Relaxed structures: In6GaP4As3

In In6GaP4As3, one As atom in 9 (next to 4 In) was replaced by S, Ge or Sn. All runs used one cell of 42 atoms, in which the atoms and the lattice relaxed.

In6GaP4As3 (Cm), relaxed in r2SCAN:
{"group": "Cm", "cell": {"a": 7.262, "b": 4.193, "c": 24.119, "beta": 95.77}, "sites": [["As", "2a", 0.0344, 0, 0.1034], ["As", "2a", 0.3234, 0, 0.97], ["As", "2a", 0.3926, 0.5, 0.678], ["Ga", "2a", 0.0005, 0, 0.0013], ["In", "2a", 0.0726, 0.5, 0.7178], ["In", "2a", 0.1421, 0, 0.4264], ["In", "2a", 0.2143, 0.5, 0.143], ["In", "2a", 0.2865, 0, 0.8595], ["In", "2a", 0.3561, 0.5, 0.5682], ["In", "2a", 0.4282, 0, 0.2846], ["P", "2a", 0.1081, 0.5, 0.8242], ["P", "2a", 0.1777, 0, 0.533], ["P", "2a", 0.2498, 0.5, 0.2494], ["P", "2a", 0.4637, 0, 0.3912]]}

In6GaP4As3 (Cm), relaxed in PBEsol:
{"group": "Cm", "cell": {"a": 7.233, "b": 4.176, "c": 24.021, "beta": 95.77}, "sites": [["As", "2a", 0.0344, 0, 0.1034], ["As", "2a", 0.3233, 0, 0.9699], ["As", "2a", 0.3926, 0.5, 0.6778], ["Ga", "2a", 0.0004, 0, 0.001], ["In", "2a", 0.0726, 0.5, 0.7179], ["In", "2a", 0.1421, 0, 0.4264], ["In", "2a", 0.2144, 0.5, 0.1433], ["In", "2a", 0.2865, 0, 0.8595], ["In", "2a", 0.356, 0.5, 0.568], ["In", "2a", 0.4283, 0, 0.2847], ["P", "2a", 0.1081, 0.5, 0.8242], ["P", "2a", 0.1777, 0, 0.5329], ["P", "2a", 0.2499, 0.5, 0.2496], ["P", "2a", 0.4637, 0, 0.3913]]}

In6GaP4As3 (started in Cm), relaxed in HSE06:
{"group": "R3m", "cell": {"a": 4.192, "c": 71.976}, "sites": [["As", "3a", 0, 0, 0.1073], ["As", "3a", 0, 0, 0.6767], ["As", "3a", 0, 0, 0.9654], ["Ga", "3a", 0, 0, 0.9995], ["In", "3a", 0, 0, 0.1439], ["In", "3a", 0, 0, 0.2855], ["In", "3a", 0, 0, 0.4274], ["In", "3a", 0, 0, 0.5717], ["In", "3a", 0, 0, 0.7135], ["In", "3a", 0, 0, 0.8578], ["P", "3a", 0, 0, 0.2501], ["P", "3a", 0, 0, 0.3919], ["P", "3a", 0, 0, 0.5362], ["P", "3a", 0, 0, 0.8223]]}

S substituting for As (next to 4 In) in In6GaP4As3 (Cm), 1 in 9, relaxed in r2SCAN:
42
Lattice="0.0015 -7.2778 -0.0021 -6.3035 -3.6376 0.0021 2.1135 -1.2202 -23.9816" pbc="T T T"
As -4.188 -7.289 -23.273
As 0.011 -7.283 -23.275
As -2.084 -3.644 -23.273
In -4.195 -7.294 -20.631
In -0.003 -7.275 -20.633
In -2.083 -3.635 -20.631
P -4.194 -9.727 -19.769
P -2.11 -6.059 -19.771
P 0.025 -2.42 -19.769
In -4.186 -9.699 -17.236
In -2.08 -6.076 -17.239
In 0.004 -2.44 -17.236
S -4.19 -4.858 -16.262
As -2.086 -8.495 -16.237
As 0.012 -4.861 -16.237
In -2.092 -8.494 -13.591
In -4.195 -4.855 -13.579
In 0.008 -4.857 -13.591
P -4.193 -7.281 -12.796
P 0.011 -7.283 -12.796
P -2.093 -3.644 -12.796
In -4.197 -7.272 -10.214
In 0.011 -7.283 -10.214
In -2.103 -3.644 -10.214
P -4.196 -9.701 -9.391
P -2.092 -6.069 -9.39
P 0.001 -2.431 -9.391
In -4.197 -9.704 -6.821
In -2.096 -6.067 -6.82
In 0.003 -2.429 -6.821
P -2.094 -8.493 -5.985
P -4.197 -4.854 -5.986
P 0.006 -4.855 -5.985
In -2.102 -8.488 -3.424
In -0.002 -4.851 -3.424
In -4.207 -4.848 -3.424
As -4.204 -7.275 -2.48
As -0.001 -7.277 -2.474
As -2.103 -3.638 -2.48
Ga -4.201 -7.277 -0.026
Ga -2.1 -3.639 -0.026
Ga 0.001 0 -0.015

S substituting for As (next to 4 In) in In6GaP4As3 (Cm), 1 in 9, relaxed in PBEsol:
42
Lattice="0.0001 -7.2487 -0.0016 -6.2776 -3.6242 0.0016 2.1017 -1.2134 -23.8635" pbc="T T T"
As -4.174 -7.26 -23.156
As 0.008 -7.253 -23.157
As -2.077 -3.628 -23.156
In -4.182 -7.266 -20.522
In -0.009 -7.243 -20.524
In -2.076 -3.619 -20.522
P -4.181 -9.689 -19.673
P -2.107 -6.032 -19.673
P 0.023 -2.408 -19.673
In -4.173 -9.664 -17.151
In -2.076 -6.05 -17.153
In 0.006 -2.427 -17.151
As -2.082 -8.462 -16.151
S -4.175 -4.838 -16.182
As 0.01 -4.839 -16.151
In -2.087 -8.46 -13.517
In -4.179 -4.836 -13.517
In 0.005 -4.836 -13.517
P -4.179 -7.251 -12.731
P 0.009 -7.254 -12.731
P -2.088 -3.629 -12.731
In 0.01 -7.255 -10.162
In -4.182 -7.241 -10.162
In -2.097 -3.63 -10.162
P -4.182 -9.661 -9.349
P -2.085 -6.045 -9.348
P -0.002 -2.421 -9.349
In -4.181 -9.665 -6.792
In -2.088 -6.043 -6.792
In 0.002 -2.419 -6.792
P -2.087 -8.459 -5.962
P -4.181 -4.835 -5.965
P 0.005 -4.836 -5.962
In -2.095 -8.454 -3.415
In -4.191 -4.829 -3.417
In -0.004 -4.832 -3.415
As -4.188 -7.246 -2.471
As -0.003 -7.247 -2.463
As -2.096 -3.623 -2.471
Ga -4.183 -7.249 -0.021
Ga -6.275 -3.626 -0.007
Ga -2.091 -3.626 -0.021

S substituting for As (next to 4 In) in In6GaP4As3 (Cm), 1 in 9, relaxed in HSE06:
42
Lattice="0.0021 -7.2743 -0.0009 -6.3008 -3.6354 0.0009 2.1063 -1.2161 -23.987" pbc="T T T"
As -4.192 -7.281 -23.273
As 0.006 -7.277 -23.274
As -2.089 -3.639 -23.273
In -4.194 -7.288 -20.632
In -0.002 -7.272 -20.633
In -2.084 -3.634 -20.632
P -4.192 -9.72 -19.769
P -2.109 -6.056 -19.77
P 0.023 -2.419 -19.769
In -4.195 -9.69 -17.24
In -2.089 -6.067 -17.242
In -0.004 -2.432 -17.24
S -4.197 -4.85 -16.267
As -2.093 -8.487 -16.24
As 0.005 -4.854 -16.24
In -2.096 -8.487 -13.595
In 0.003 -4.851 -13.595
In -4.199 -4.849 -13.588
P -4.196 -7.273 -12.795
P 0.005 -7.276 -12.795
P -2.098 -3.639 -12.795
In -4.198 -7.268 -10.214
In 0.008 -7.278 -10.215
In -2.104 -3.64 -10.214
P -4.197 -9.696 -9.392
P -2.094 -6.064 -9.392
P 0 -2.428 -9.392
In -4.198 -9.697 -6.823
In -2.098 -6.062 -6.823
In 0.001 -2.426 -6.823
P -2.097 -8.487 -5.991
P 0.003 -4.851 -5.991
P -4.199 -4.849 -5.992
In -2.097 -8.486 -3.431
In 0.002 -4.851 -3.431
In -4.201 -4.848 -3.431
As -4.198 -7.273 -2.488
As 0.003 -7.275 -2.483
As -2.099 -3.637 -2.488
Ga -4.198 -7.274 -0.024
Ga -2.099 -3.637 -0.024
Ga 0.001 0 -0.015

Ge substituting for As (next to 4 In) in In6GaP4As3 (Cm), 1 in 9, relaxed in r2SCAN:
42
Lattice="0.0006 -7.2481 0.0001 -6.2773 -3.6235 -0.0001 2.092 -1.2078 -24.0984" pbc="T T T"
As -4.185 -7.245 -23.391
As 0.002 -7.249 -23.391
As -2.095 -3.625 -23.391
In 0.009 -7.253 -20.739
In -4.185 -7.237 -20.739
In -2.102 -3.629 -20.739
P -4.185 -9.651 -19.884
P -2.082 -6.046 -19.883
P -0.011 -2.422 -19.884
In -4.186 -9.706 -17.33
In -2.129 -6.018 -17.329
In 0.036 -2.394 -17.33
As -2.093 -8.456 -16.336
Ge -4.185 -4.832 -16.284
As 0 -4.831 -16.336
In -2.092 -8.456 -13.674
In -4.185 -4.831 -13.689
In 0 -4.832 -13.674
P -4.185 -7.25 -12.814
P -0.002 -7.247 -12.814
P -2.091 -3.622 -12.814
In -4.185 -7.254 -10.26
In -0.006 -7.244 -10.26
In -2.087 -3.62 -10.26
P -4.185 -9.669 -9.407
P -2.097 -6.037 -9.407
P 0.004 -2.413 -9.407
In -4.185 -9.665 -6.853
In -2.094 -6.039 -6.853
In 0.001 -2.415 -6.853
P -2.092 -8.456 -6.002
P -4.185 -4.832 -5.998
P 0 -4.832 -6.002
In -2.092 -8.457 -3.451
In 0.001 -4.831 -3.451
In -4.184 -4.832 -3.447
As -4.184 -7.249 -2.492
As 0 -7.248 -2.497
As -2.091 -3.624 -2.492
Ga -4.184 -7.248 -0.043
Ga 0.001 -7.248 -0.049
Ga -2.092 -3.624 -0.043

Ge substituting for As (next to 4 In) in In6GaP4As3 (Cm), 1 in 9, relaxed in PBEsol:
42
Lattice="0.0007 -7.2174 0.0001 -6.2508 -3.6081 -0.0001 2.0833 -1.2028 -23.9949" pbc="T T T"
As -4.166 -7.214 -23.289
As 0.003 -7.218 -23.289
As -2.086 -3.61 -23.289
In -4.167 -7.206 -20.646
In 0.009 -7.222 -20.646
In -2.093 -3.614 -20.646
P -4.167 -9.61 -19.796
P -2.072 -6.021 -19.796
P -0.011 -2.412 -19.796
In -4.168 -9.666 -17.255
In -2.121 -5.993 -17.253
In 0.036 -2.383 -17.255
As -2.084 -8.421 -16.263
As 0 -4.811 -16.263
Ge -4.167 -4.811 -16.208
In -2.084 -8.42 -13.614
In -4.167 -4.811 -13.622
In 0 -4.811 -13.614
P -4.167 -7.219 -12.758
P -0.002 -7.216 -12.758
P -2.082 -3.607 -12.758
In -4.167 -7.225 -10.216
In -0.007 -7.213 -10.217
In -2.077 -3.604 -10.216
P -4.167 -9.629 -9.369
P -2.088 -6.011 -9.369
P 0.005 -2.403 -9.369
In -4.167 -9.624 -6.827
In -2.085 -6.013 -6.827
In 0.001 -2.404 -6.827
P -2.084 -8.42 -5.983
P -4.167 -4.811 -5.977
P 0 -4.811 -5.983
In -2.083 -8.421 -3.444
In -4.166 -4.812 -3.44
In 0.001 -4.811 -3.444
As -4.166 -7.218 -2.484
As 0.001 -7.217 -2.489
As -2.082 -3.608 -2.484
Ga -4.166 -7.218 -0.038
Ga 0.001 -7.218 -0.045
Ga -2.083 -3.609 -0.038

Ge substituting for As (next to 4 In) in In6GaP4As3 (Cm), 1 in 9, relaxed in HSE06:
42
Lattice="0.0001 -7.2458 0 -6.2751 -3.6228 0 2.0918 -1.2077 -24.1135" pbc="T T T"
As -4.183 -7.244 -23.402
As 0.002 -7.247 -23.402
As -2.093 -3.624 -23.402
In 0.008 -7.25 -20.751
In -4.183 -7.236 -20.751
In -2.1 -3.628 -20.751
P -4.183 -9.65 -19.898
P -2.082 -6.044 -19.898
P -0.01 -2.421 -19.898
In -4.183 -9.7 -17.348
In -2.125 -6.019 -17.348
In 0.034 -2.396 -17.348
As -2.092 -8.454 -16.339
Ge -4.183 -4.831 -16.282
As 0 -4.83 -16.339
In -2.092 -8.453 -13.671
In -4.183 -4.83 -13.68
In 0 -4.831 -13.671
P -4.183 -7.249 -12.816
P -0.003 -7.244 -12.816
P -2.089 -3.621 -12.816
In -4.183 -7.253 -10.262
In -0.006 -7.242 -10.262
In -2.086 -3.619 -10.262
P -4.183 -9.666 -9.412
P -2.096 -6.036 -9.412
P 0.004 -2.413 -9.412
In -4.183 -9.663 -6.859
In -2.093 -6.037 -6.859
In 0.001 -2.414 -6.859
P -2.092 -8.454 -6.011
P -4.183 -4.831 -6.007
P 0 -4.83 -6.011
In -2.093 -8.454 -3.461
In -4.183 -4.831 -3.458
In 0 -4.83 -3.461
As -4.183 -7.246 -2.503
As 0 -7.245 -2.508
As -2.091 -3.623 -2.503
Ga 0 -7.246 -0.052
Ga -4.183 -7.246 -0.046
Ga -2.091 -3.623 -0.046

Sn substituting for As (next to 4 In) in In6GaP4As3 (Cm), 1 in 9, relaxed in r2SCAN:
42
Lattice="0.0004 -7.2671 -0.0001 -6.2937 -3.6332 0.0001 2.0984 -1.2115 -24.2209" pbc="T T T"
As -4.195 -7.26 -23.541
As 0.006 -7.271 -23.541
As -2.104 -3.638 -23.541
In -4.195 -7.251 -20.89
In 0.014 -7.275 -20.89
In -2.111 -3.642 -20.89
P -4.195 -9.665 -20.038
P -2.076 -6.068 -20.037
P -0.021 -2.435 -20.038
In -4.196 -9.624 -17.489
In -2.041 -6.089 -17.488
In -0.056 -2.454 -17.489
As -2.098 -8.479 -16.408
As 0.001 -4.844 -16.408
Sn -4.195 -4.845 -16.344
In -2.098 -8.478 -13.717
In 0 -4.845 -13.717
In -4.196 -4.845 -13.61
P -4.195 -7.29 -12.826
P -0.02 -7.256 -12.827
P -2.078 -3.622 -12.826
In -4.195 -7.288 -10.269
In -0.018 -7.257 -10.27
In -2.079 -3.623 -10.269
P -4.195 -9.704 -9.423
P -2.11 -6.049 -9.423
P 0.013 -2.415 -9.423
In -4.196 -9.694 -6.867
In -2.101 -6.054 -6.867
In 0.004 -2.42 -6.867
P -2.098 -8.479 -6.025
P -4.195 -4.845 -6.013
P 0 -4.844 -6.025
In -2.099 -8.48 -3.472
In -4.193 -4.846 -3.463
In 0.001 -4.842 -3.472
As -4.195 -7.269 -2.515
As -0.001 -7.267 -2.528
As -2.096 -3.633 -2.515
Ga -4.196 -7.268 -0.065
Ga -0.001 -7.267 -0.081
Ga -2.097 -3.633 -0.065

Sn substituting for As (next to 4 In) in In6GaP4As3 (Cm), 1 in 9, relaxed in PBEsol:
42
Lattice="0.0008 -7.2355 0 -6.2666 -3.6171 0 2.0893 -1.2063 -24.1293" pbc="T T T"
As -4.176 -7.228 -23.453
As 0.007 -7.239 -23.453
As -2.094 -3.622 -23.453
In -4.176 -7.219 -20.813
In 0.015 -7.244 -20.814
In -2.102 -3.626 -20.813
P -4.177 -9.623 -19.964
P -2.067 -6.042 -19.962
P -0.02 -2.424 -19.964
In -4.178 -9.583 -17.43
In -2.033 -6.062 -17.428
In -0.055 -2.443 -17.43
As -2.089 -8.442 -16.341
Sn -4.177 -4.824 -16.267
As 0.001 -4.823 -16.341
In -2.089 -8.441 -13.662
In 0 -4.823 -13.662
In -4.178 -4.823 -13.542
P -4.177 -7.259 -12.774
P -0.02 -7.224 -12.775
P -2.068 -3.606 -12.774
In -4.177 -7.257 -10.227
In -0.019 -7.224 -10.228
In -2.069 -3.606 -10.227
P -4.177 -9.663 -9.388
P -2.102 -6.022 -9.388
P 0.014 -2.404 -9.388
In -4.178 -9.652 -6.843
In -2.093 -6.027 -6.843
In 0.004 -2.409 -6.843
P -2.089 -8.441 -6.008
P -4.177 -4.823 -5.994
P 0 -4.823 -6.008
In -2.09 -8.443 -3.467
In -4.175 -4.825 -3.455
In 0.001 -4.821 -3.467
As -4.177 -7.238 -2.507
As 0 -7.235 -2.521
As -2.086 -3.617 -2.507
Ga -4.177 -7.237 -0.059
Ga 0 -7.235 -0.077
Ga -2.087 -3.617 -0.059

Sn substituting for As (next to 4 In) in In6GaP4As3 (Cm), 1 in 9, relaxed in HSE06:
42
Lattice="0.0002 -7.2646 0 -6.2914 -3.6321 0 2.0974 -1.2109 -24.2242" pbc="T T T"
As -4.194 -7.258 -23.538
As 0.006 -7.268 -23.538
As -2.103 -3.636 -23.538
In -4.194 -7.25 -20.888
In 0.012 -7.272 -20.888
In -2.109 -3.64 -20.888
P -4.194 -9.663 -20.04
P -2.077 -6.066 -20.039
P -0.02 -2.433 -20.04
In -4.194 -9.621 -17.493
In -2.04 -6.087 -17.492
In -0.057 -2.454 -17.493
As -2.097 -8.476 -16.407
As 0 -4.843 -16.407
Sn -4.194 -4.843 -16.338
In -2.097 -8.475 -13.712
In 0 -4.843 -13.712
In -4.194 -4.843 -13.603
P -4.194 -7.288 -12.825
P -0.02 -7.253 -12.826
P -2.077 -3.621 -12.825
In -4.194 -7.285 -10.269
In -0.017 -7.254 -10.27
In -2.079 -3.622 -10.269
P -4.194 -9.7 -9.426
P -2.109 -6.047 -9.426
P 0.012 -2.414 -9.426
In -4.194 -9.69 -6.871
In -2.1 -6.052 -6.871
In 0.004 -2.419 -6.871
P -2.097 -8.476 -6.031
P -4.193 -4.843 -6.02
P 0 -4.842 -6.031
In -2.099 -8.476 -3.48
In -4.192 -4.844 -3.471
In 0 -4.841 -3.48
As -4.194 -7.266 -2.524
As -0.001 -7.264 -2.536
As -2.096 -3.631 -2.524
Ga -4.194 -7.265 -0.066
Ga -0.001 -7.264 -0.082
Ga -2.096 -3.632 -0.066
